Crystal record: PrTiFe11 (Imm2)

The starting structure is Materials Project mp-1219767.

Method
VASP relaxed the atoms and the lattice in PBE, with PBE PAW potentials (Ti_pv, Fe_pv, Pr_3), a 520 eV cutoff, Gaussian smearing of 0.1 eV and 6×6×6 k-points along the computed cell's own vectors. The spins are collinear and spin–orbit coupling is left out, so no moment has an orbital part. An atom's moment is the part within a sphere round it, so the atoms' moments needn't add up to the cell's. In a test, such moments on V to Ni lay typically 0.2 to 0.4 μB from measured ordered moments. In a test, a search of spin orders like the one below ended with antiparallel spins for three in four known antiferromagnets, and with parallel ones for seven in eight ferromagnets.

Computing times, on virtual CPUs of a shared server
Method | k-points | Work | Runs | Total CPU time
PBE (VASP) | 6×6×6 | 1 cell of 13 atoms, relaxed | 7 | 32 h
A total includes any relaxation, mostly from another method's geometry, and further runs for band edges, spin states, other properties or references, whose cells and meshes can differ.

The 4f electrons of Pr are frozen in the core, as in Pr³⁺, so no computed moment includes theirs. By Hund's rules the free ion has 3.2 μB, from spin and orbit together, and a crystal's field can lower that. The PBE formation energy is against the pure elements, each relaxed by the same method, and has no fitted corrections. In a test on known compounds, such values lay typically 0.05 eV per atom from measured enthalpies, and over 0.18 in one case of ten. It doesn't show whether the crystal is stable against other compounds.

Structure
The crystal is orthorhombic (Imm2). Its 13-atom cell in fractional coordinates:
a, b, c = 6.51, 6.51, 6.51 Å; α, β, γ = 137.7°, 97.43°, 97.53°
Ti 0.6307 0.6307 0
Fe 0.5004 0.5005 0.4987
Fe 0.5004 0.0017 0.9999
Fe 0.0018 0.5005 0.0001
Fe 0.0018 0.0017 0.5013
Fe 0.2374 0.7374 0.5
Fe 0.7683 0.2683 0.5
Fe 0.7715 0.4989 0.2726
Fe 0.2263 0.4989 0.7274
Fe 0.3559 0.3559 0
Fe 0.3585 0.0002 0.3583
Fe 0.6419 0.0002 0.6417
Pr 0.0052 0.0052 0

Spin moments in μB, without the 4f electrons of Pr, in the same order of atoms:
PBE: −0.85 1.79 1.79 1.79 1.79 2.30 2.10 2.27 2.27 2.19 2.50 2.50 −0.26

Results
Property | Method and value
Net spin moment of the 13-atom cell, without the 4f electrons of Pr | PBE gives 21.32 μB
Formation energy | PBE gives −0.027 eV/atom
Volume | PBE gives 13.32 Å³ per atom

In PBE the state given has antiparallel spins that don't cancel, and no gap or one of under 0.1 eV. Its spins started with sizes of 3 μB on Fe. The crystal was first relaxed from a start with parallel spins, and two other patterns of signs were then tried at that geometry. The first state is the one given. The nearest other had antiparallel spins that cancel, and lay 30 meV per atom of Fe above it. An order that wasn't tried may lie lower. The relaxation kept the symmetry of the atoms and their starting spins. Any distortions of under 0.02 Å were then averaged out.

Experiment
The measured saturation moment per atom is 1.748 μB at 10 K (Horcheni et al., 2023; on samples of about this composition whose sites are disordered; it includes the orbital moment).